Relaxed structures: HgAsP

In HgAsP, every P atom was replaced by N or Sb. Each began in the structure of HgAsP, and the atoms and the lattice relaxed within its symmetry.

HgAsP (P3m1), relaxed in AM05 (VASP) (doubtful: it relaxed to a cell whose proportions differ from the given one's by over 8%):
{"group": "P3m1", "cell": {"a": 3.396, "c": 7.618}, "sites": [["As", "1c", "2/3", "1/3", 0.4297], ["Hg", "1b", "1/3", "2/3", 0.9889], ["P", "1a", 0, 0, 0.6036]]}

HgAsP (P3m1), relaxed in vdW-DF3-opt1 (Quantum ESPRESSO):
{"group": "P3m1", "cell": {"a": 3.438, "c": 7.178}, "sites": [["As", "1c", "2/3", "1/3", 0.4196], ["Hg", "1b", "1/3", "2/3", 0.9978], ["P", "1a", 0, 0, 0.6049]]}

HgAsP (P3m1), relaxed in r2SCAN (GPAW) (doubtful: it relaxed to a cell whose proportions differ from the given one's by over 8%):
{"group": "P3m1", "cell": {"a": 3.433, "c": 7.71}, "sites": [["As", "1c", "2/3", "1/3", 0.4269], ["Hg", "1b", "1/3", "2/3", 0.9992], ["P", "1a", 0, 0, 0.5961]]}

HgAsN (P3m1), unstable to distortion according to a learned potential, relaxed in r2SCAN (GPAW):
{"group": "P3m1", "cell": {"a": 2.986, "c": 7.185}, "sites": [["As", "1c", "2/3", "1/3", 0.4524], ["Hg", "1b", "1/3", "2/3", 0.9851], ["N", "1a", 0, 0, 0.5846]]}

HgAsN (P3m1), unstable to distortion according to a learned potential, relaxed in HSE06 (our DFT code) (doubtful: it relaxed to a cell whose proportions differ from the given one's by over 8%):
{"group": "P3m1", "cell": {"a": 2.962, "c": 7.571}, "sites": [["As", "1c", "2/3", "1/3", 0.4559], ["Hg", "1b", "1/3", "2/3", 0.989], ["N", "1a", 0, 0, 0.5774]]}

HgAsN (P3m1), unstable to distortion according to a learned potential, relaxed in LDA (SIESTA):
{"group": "P3m1", "cell": {"a": 2.925, "c": 6.592}, "sites": [["As", "1c", "2/3", "1/3", 0.4469], ["Hg", "1b", "1/3", "2/3", 0.9695], ["N", "1a", 0, 0, 0.6058]]}

HgAsSb (P3m1), relaxed in PBEsol (our DFT code):
{"group": "P3m1", "cell": {"a": 3.969, "c": 5.434}, "sites": [["As", "1c", "2/3", "1/3", 0.3586], ["Hg", "1b", "1/3", "2/3", 0.0212], ["Sb", "1a", 0, 0, 0.6424]]}

HgAsSb (P3m1), relaxed in LDA (GPAW):
{"group": "P3m1", "cell": {"a": 3.937, "c": 5.32}, "sites": [["As", "1c", "2/3", "1/3", 0.3545], ["Hg", "1b", "1/3", "2/3", 0.0212], ["Sb", "1a", 0, 0, 0.6465]]}

HgAsSb (P3m1), relaxed in AM05 (VASP):
{"group": "P3m1", "cell": {"a": 3.97, "c": 5.511}, "sites": [["As", "1c", "2/3", "1/3", 0.3621], ["Hg", "1b", "1/3", "2/3", 0.0206], ["Sb", "1a", 0, 0, 0.6394]]}

HgAsSb (P3m1), relaxed in vdW-DF3-opt1 (Quantum ESPRESSO):
{"group": "P3m1", "cell": {"a": 4.005, "c": 5.599}, "sites": [["As", "1c", "2/3", "1/3", 0.3661], ["Hg", "1b", "1/3", "2/3", 0.02], ["Sb", "1a", 0, 0, 0.636]]}
